Relaxed structures: Ge2S3

A uniaxial stress strained Ge2S3 along [0001]. Positive strain is tensile. The atoms and the rest of the lattice relaxed, so that the only stress is the imposed one.

Ge2S3 (R-3), relaxed in rVV10:
{"group": "R-3", "cell": {"a": 6.268, "c": 19.18}, "sites": [["Ge", "6c", 0, 0, 0.1282], ["Ge", "6c", 0, 0, 0.3314], ["S", "18f", 0.0026, 0.3693, 0.0754]]}

Ge2S3 (R-3), -2% uniaxial strain along [0001], relaxed in r2SCAN+rVV10:
{"group": "R-3", "cell": {"a": 6.105, "c": 19.452}, "sites": [["Ge", "6c", 0, 0, 0.1242], ["Ge", "6c", 0, 0, 0.3312], ["S", "18f", 0.0042, 0.6369, 0.0724]]}

Ge2S3 (R-3), -2% uniaxial strain along [0001], relaxed in rVV10:
{"group": "R-3", "cell": {"a": 6.293, "c": 18.793}, "sites": [["Ge", "6c", 0, 0, 0.1304], ["Ge", "6c", 0, 0, 0.3318], ["S", "18f", 0.0019, 0.6325, 0.0767]]}

Ge2S3 (R-3), -1% uniaxial strain along [0001], relaxed in r2SCAN+rVV10:
{"group": "R-3", "cell": {"a": 6.096, "c": 19.651}, "sites": [["Ge", "6c", 0, 0, 0.1231], ["Ge", "6c", 0, 0, 0.3313], ["S", "18f", 0.004, 0.637, 0.0718]]}

Ge2S3 (R-3), -1% uniaxial strain along [0001], relaxed in rVV10:
{"group": "R-3", "cell": {"a": 6.28, "c": 18.985}, "sites": [["Ge", "6c", 0, 0, 0.1293], ["Ge", "6c", 0, 0, 0.3316], ["S", "18f", 0.0023, 0.3694, 0.076]]}

Ge2S3 (R-3), +1% uniaxial strain along [0001], relaxed in r2SCAN+rVV10:
{"group": "R-3", "cell": {"a": 6.082, "c": 20.048}, "sites": [["Ge", "6c", 0, 0, 0.1209], ["Ge", "6c", 0, 0, 0.3316], ["S", "18f", 0.0034, 0.3663, 0.0705]]}

Ge2S3 (R-3), +1% uniaxial strain along [0001], relaxed in rVV10:
{"group": "R-3", "cell": {"a": 6.257, "c": 19.369}, "sites": [["Ge", "6c", 0, 0, 0.1272], ["Ge", "6c", 0, 0, 0.3313], ["S", "18f", 0.0029, 0.6337, 0.0748]]}

Ge2S3 (R-3), +2% uniaxial strain along [0001], relaxed in r2SCAN+rVV10:
{"group": "R-3", "cell": {"a": 6.075, "c": 20.246}, "sites": [["Ge", "6c", 0, 0, 0.1199], ["Ge", "6c", 0, 0, 0.3318], ["S", "18f", 0.0031, 0.3661, 0.0699]]}

Ge2S3 (R-3), +2% uniaxial strain along [0001], relaxed in rVV10:
{"group": "R-3", "cell": {"a": 6.247, "c": 19.56}, "sites": [["Ge", "6c", 0, 0, 0.1261], ["Ge", "6c", 0, 0, 0.3313], ["S", "18f", 0.0029, 0.369, 0.0742]]}

Ge2S3 (R-3), +2% uniaxial strain along [0001], other dimensions held, relaxed in r2SCAN+rVV10:
{"group": "R-3", "cell": {"a": 6.089, "c": 20.246}, "sites": [["Ge", "6c", 0, 0, 0.1196], ["Ge", "6c", 0, 0, 0.3318], ["S", "18f", 0.003, 0.637, 0.0698]]}

Ge2S3 (R-3), +2% uniaxial strain along [0001], other dimensions held, relaxed in rVV10:
{"group": "R-3", "cell": {"a": 6.268, "c": 19.56}, "sites": [["Ge", "6c", 0, 0, 0.1258], ["Ge", "6c", 0, 0, 0.3316], ["S", "18f", 0.0024, 0.3687, 0.0741]]}
